Relaxed structures: InGaAl2Se6

Biaxial strain was applied to InGaAl2Se6 in the (001) plane. Positive strain is tensile. Indices refer to the conventional cell of the ordered crystal (Cm). The atoms and the rest of the lattice relaxed, so that the only stress is the imposed one.

InGaAl2Se6 (Cm), relaxed in LDA (GPAW):
{"group": "Cm", "cell": {"a": 16.42, "b": 3.746, "c": 10.321, "beta": 123.63}, "sites": [["Al", "2a", 0.0988, 0, 0.7863], ["Al", "2a", 0.3472, 0, 0.6872], ["Ga", "2a", 0.1337, 0.5, 0.4575], ["In", "2a", 0.3588, 0.5, 0.0719], ["Se", "2a", 0.1749, 0, 0.6381], ["Se", "2a", 0.2307, 0, 0.0458], ["Se", "2a", 0.2834, 0.5, 0.4751], ["Se", "2a", 0.4147, 0.5, 0.8836], ["Se", "2a", 0.4632, 0, 0.2856], ["Se", "2a", 0.4948, 0, 0.6688]]}

InGaAl2Se6 (Cm), -1.2% biaxial strain in the (001) plane, relaxed in r2SCAN (VASP):
{"group": "Cm", "cell": {"a": 16.622, "b": 3.758, "c": 10.704, "beta": 123.88}, "sites": [["Al", "2a", 0.1528, 0.5, 0.3089], ["Al", "2a", 0.4003, 0.5, 0.2181], ["Ga", "2a", 0.3668, 0, 0.5393], ["In", "2a", 0.1396, 0, 0.9292], ["Se", "2a", 0.0037, 0.5, 0.3236], ["Se", "2a", 0.0344, 0.5, 0.7174], ["Se", "2a", 0.0873, 0, 0.1174], ["Se", "2a", 0.217, 0, 0.516], ["Se", "2a", 0.2703, 0.5, 0.9654], ["Se", "2a", 0.3278, 0.5, 0.3648]]}

InGaAl2Se6 (Cm), -1.2% biaxial strain in the (001) plane, relaxed in LDA (GPAW):
{"group": "Cm", "cell": {"a": 16.224, "b": 3.701, "c": 10.272, "beta": 122.88}, "sites": [["Al", "2a", 0.1531, 0.5, 0.3151], ["Al", "2a", 0.4009, 0.5, 0.2099], ["Ga", "2a", 0.3664, 0, 0.5432], ["In", "2a", 0.1412, 0, 0.9278], ["Se", "2a", 0.0049, 0.5, 0.3336], ["Se", "2a", 0.0375, 0.5, 0.7132], ["Se", "2a", 0.0848, 0, 0.1176], ["Se", "2a", 0.2159, 0, 0.5276], ["Se", "2a", 0.2708, 0.5, 0.9514], ["Se", "2a", 0.3244, 0.5, 0.3606]]}

InGaAl2Se6 (Cm), +1.2% biaxial strain in the (001) plane, relaxed in r2SCAN (VASP):
{"group": "Cm", "cell": {"a": 17.03, "b": 3.85, "c": 10.801, "beta": 125.27}, "sites": [["Al", "2a", 0.1522, 0.5, 0.3055], ["Al", "2a", 0.4015, 0.5, 0.2239], ["Ga", "2a", 0.3666, 0, 0.5374], ["In", "2a", 0.1396, 0, 0.9302], ["Se", "2a", 0.0032, 0.5, 0.3183], ["Se", "2a", 0.0332, 0.5, 0.7203], ["Se", "2a", 0.0881, 0, 0.1157], ["Se", "2a", 0.2189, 0, 0.5118], ["Se", "2a", 0.2673, 0.5, 0.9698], ["Se", "2a", 0.3295, 0.5, 0.367]]}

InGaAl2Se6 (Cm), +1.2% biaxial strain in the (001) plane, relaxed in LDA (GPAW):
{"group": "Cm", "cell": {"a": 16.619, "b": 3.791, "c": 10.367, "beta": 124.37}, "sites": [["Al", "2a", 0.0983, 0, 0.7827], ["Al", "2a", 0.3475, 0, 0.6893], ["Ga", "2a", 0.1338, 0.5, 0.4583], ["In", "2a", 0.3588, 0.5, 0.0716], ["Se", "2a", 0.1743, 0, 0.6369], ["Se", "2a", 0.2321, 0, 0.0432], ["Se", "2a", 0.2825, 0.5, 0.4775], ["Se", "2a", 0.4142, 0.5, 0.8848], ["Se", "2a", 0.4638, 0, 0.2844], ["Se", "2a", 0.4946, 0, 0.6712]]}

InGaAl2Se6 (Cm), +2.4% biaxial strain in the (001) plane, relaxed in r2SCAN (VASP):
{"group": "Cm", "cell": {"a": 17.23, "b": 3.895, "c": 10.86, "beta": 125.93}, "sites": [["Al", "2a", 0.0978, 0, 0.7735], ["Al", "2a", 0.3481, 0, 0.696], ["Ga", "2a", 0.1334, 0.5, 0.4638], ["In", "2a", 0.3605, 0.5, 0.0691], ["Se", "2a", 0.1697, 0, 0.6321], ["Se", "2a", 0.2341, 0, 0.0279], ["Se", "2a", 0.2801, 0.5, 0.4902], ["Se", "2a", 0.4116, 0.5, 0.8851], ["Se", "2a", 0.4674, 0, 0.2779], ["Se", "2a", 0.4972, 0, 0.6843]]}

InGaAl2Se6 (Cm), +2.4% biaxial strain in the (001) plane, relaxed in LDA (GPAW):
{"group": "Cm", "cell": {"a": 16.812, "b": 3.836, "c": 10.413, "beta": 125.07}, "sites": [["Al", "2a", 0.1521, 0.5, 0.3087], ["Al", "2a", 0.4022, 0.5, 0.2207], ["Ga", "2a", 0.366, 0, 0.5409], ["In", "2a", 0.1412, 0, 0.9287], ["Se", "2a", 0.0054, 0.5, 0.3263], ["Se", "2a", 0.0357, 0.5, 0.7167], ["Se", "2a", 0.0862, 0, 0.1141], ["Se", "2a", 0.2183, 0, 0.5203], ["Se", "2a", 0.2665, 0.5, 0.9593], ["Se", "2a", 0.3263, 0.5, 0.3643]]}

InGaAl2Se6 (Cm), +2.4% biaxial strain in the (001) plane, other dimensions held, relaxed in r2SCAN (VASP):
{"group": "Cm", "cell": {"a": 17.231, "b": 3.895, "c": 10.837, "beta": 125.2}, "sites": [["Al", "2a", 0.099, 0, 0.7762], ["Al", "2a", 0.3464, 0, 0.6943], ["Ga", "2a", 0.1331, 0.5, 0.4622], ["In", "2a", 0.361, 0.5, 0.0704], ["Se", "2a", 0.1689, 0, 0.6304], ["Se", "2a", 0.2349, 0, 0.0284], ["Se", "2a", 0.2805, 0.5, 0.49], ["Se", "2a", 0.4091, 0.5, 0.8818], ["Se", "2a", 0.4681, 0, 0.2776], ["Se", "2a", 0.4991, 0, 0.6887]]}

InGaAl2Se6 (Cm), +2.4% biaxial strain in the (001) plane, other dimensions held, relaxed in LDA (GPAW):
{"group": "Cm", "cell": {"a": 16.816, "b": 3.836, "c": 10.402, "beta": 124.27}, "sites": [["Al", "2a", 0.1536, 0.5, 0.3106], ["Al", "2a", 0.4012, 0.5, 0.2179], ["Ga", "2a", 0.3665, 0, 0.5418], ["In", "2a", 0.1404, 0, 0.9274], ["Se", "2a", 0.0035, 0.5, 0.3219], ["Se", "2a", 0.0349, 0.5, 0.7172], ["Se", "2a", 0.0888, 0, 0.1178], ["Se", "2a", 0.218, 0, 0.5202], ["Se", "2a", 0.2657, 0.5, 0.9593], ["Se", "2a", 0.3273, 0.5, 0.3659]]}
